Relaxed structures: FeCo2Ga

In FeCo2Ga, one Fe atom in 8 was replaced by Cr, Cu or Zn. All runs used one cell of 32 atoms, in which the atoms and the lattice relaxed.

Cr substituting for Fe in FeCo2Ga (Fm-3m), 1 in 8, spin-polarized, relaxed in PBEsol:
{"group": "Fm-3m", "cell": {"a": 11.275}, "sites": [["Co", "32f", 0.1248, 0.1248, 0.3752], ["Co", "32f", 0.1256, 0.1256, 0.1256], ["Cr", "4a", 0, 0, 0], ["Fe", "4b", 0, 0, 0.5], ["Fe", "24d", 0, 0.25, 0.25], ["Ga", "8c", 0.25, 0.25, 0.25], ["Ga", "24e", 0, 0, 0.2487]]}

Cr substituting for Fe in FeCo2Ga (Fm-3m), 1 in 8, spin-polarized, relaxed in r2SCAN:
{"group": "Fm-3m", "cell": {"a": 11.344}, "sites": [["Co", "32f", 0.1248, 0.1248, 0.3752], ["Co", "32f", 0.1257, 0.1257, 0.1257], ["Cr", "4a", 0, 0, 0], ["Fe", "4b", 0, 0, 0.5], ["Fe", "24d", 0, 0.25, 0.25], ["Ga", "8c", 0.25, 0.25, 0.25], ["Ga", "24e", 0, 0, 0.2483]]}

Cu substituting for Fe in FeCo2Ga (Fm-3m), 1 in 8, spin-polarized, relaxed in PBEsol:
{"group": "Fm-3m", "cell": {"a": 11.264}, "sites": [["Co", "32f", 0.1247, 0.1247, 0.3753], ["Co", "32f", 0.1265, 0.1265, 0.1265], ["Cu", "4a", 0, 0, 0], ["Fe", "4b", 0, 0, 0.5], ["Fe", "24d", 0, 0.25, 0.25], ["Ga", "8c", 0.25, 0.25, 0.25], ["Ga", "24e", 0, 0, 0.2486]]}

Cu substituting for Fe in FeCo2Ga (Fm-3m), 1 in 8, spin-polarized, relaxed in r2SCAN:
{"group": "Fm-3m", "cell": {"a": 11.35}, "sites": [["Co", "32f", 0.1247, 0.1247, 0.1247], ["Co", "32f", 0.1251, 0.1251, 0.3749], ["Cu", "4a", 0, 0, 0], ["Fe", "4b", 0, 0, 0.5], ["Fe", "24d", 0, 0.25, 0.25], ["Ga", "8c", 0.25, 0.25, 0.25], ["Ga", "24e", 0, 0, 0.2511]]}

Zn substituting for Fe in FeCo2Ga (Fm-3m), 1 in 8, spin-polarized, relaxed in PBEsol:
{"group": "Fm-3m", "cell": {"a": 11.273}, "sites": [["Co", "32f", 0.1248, 0.1248, 0.3752], ["Co", "32f", 0.1269, 0.1269, 0.1269], ["Fe", "4b", 0, 0, 0.5], ["Fe", "24d", 0, 0.25, 0.25], ["Ga", "8c", 0.25, 0.25, 0.25], ["Ga", "24e", 0, 0, 0.2497], ["Zn", "4a", 0, 0, 0]]}

Zn substituting for Fe in FeCo2Ga (Fm-3m), 1 in 8, spin-polarized, relaxed in r2SCAN:
{"group": "Fm-3m", "cell": {"a": 11.357}, "sites": [["Co", "32f", 0.1249, 0.1249, 0.3751], ["Co", "32f", 0.1263, 0.1263, 0.1263], ["Fe", "4b", 0, 0, 0.5], ["Fe", "24d", 0, 0.25, 0.25], ["Ga", "8c", 0.25, 0.25, 0.25], ["Ga", "24e", 0, 0, 0.2504], ["Zn", "4a", 0, 0, 0]]}
